Crystal record: Pd5Te (C2/m)

The starting structure is a calculated one from the Alexandria database (agm005545524).

Method
Our DFT code relaxed the cell in PBEsol, with our DFT code's soft PAW datasets, plane waves to 420 eV, Gaussian smearing of 0.1 eV. That geometry also served for the hybrid HSE06 (VASP). A copy was also relaxed with vdW-DF3-opt2 (Quantum ESPRESSO).

Computing times, on virtual CPUs of a shared AMD EPYC server
Method | k-points | One run
PBEsol (our DFT code) | 11×11×8 | 87 s on 1 CPU
vdW-DF3-opt2 (Quantum ESPRESSO) | 11×11×8 | not given
HSE06 (VASP) | 10×10×6 | not given
One run is the wall time to compute the 6-atom cell from scratch, at fixed geometry with those k-points, plus any analysis of its bands, orbitals and charges, which differs between methods. HSE06 (VASP) takes its exact exchange from every second k-point along each axis.

HSE06 tends to make a metal's bands too wide and its moments too large, so a GGA is often nearer to measurement. vdW-DF3-opt2 is a nonlocal van der Waals functional of the third generation, whose exchange and kernel were fitted together to molecular dimers. The density of states is a broadened average over interpolated bands, and can be 20% or more from the value at the Fermi level itself. A review of the runs doubts the density of states, as the average over energy may be far from the value at the Fermi level itself, and can even change the other way.

Properties
Property | Method and value
Formation energy (eV/atom) | PBEsol gives −0.203, vdW-DF3-opt2 gives −0.158
Volume per atom (Å³) | PBEsol gives 15.55, vdW-DF3-opt2 gives 16.09
Bulk modulus (GPa) | PBEsol gives 178
Density of states within 0.4 eV of E_F (states/eV per atom) | PBEsol gives 0.80, HSE06 gives 0.47, vdW-DF3-opt2 gives 0.85
Shear modulus (GPa) | PBEsol gives 33
Debye temperature from elasticity (K) | PBEsol gives 228

It has no band gap in PBEsol, and the states at the Fermi level are mainly Pd d. It has none in HSE06 either. r2SCAN in our DFT code has no result, as it relaxes the crystal to another structure. The hybrid HSE06 in our DFT code has no result, as it relaxes the crystal to another structure.

Stability
At 0 K, PBEsol finds no imaginary vibration at the zone centre.

Structure
The crystal is monoclinic (C2/m). Its primitive cell in extended XYZ format, in Å:
6
Lattice="4.3657 -2.0318 0.4319 4.3657 2.0318 0.4319 -2.3713 0 5.025" pbc="T T T"
Pd 0 0 0
Pd 1.29 0 3.659
Pd 5.071 0 2.229
Pd 2.519 0 1.12
Pd 3.841 0 4.769
Te -1.186 0 2.513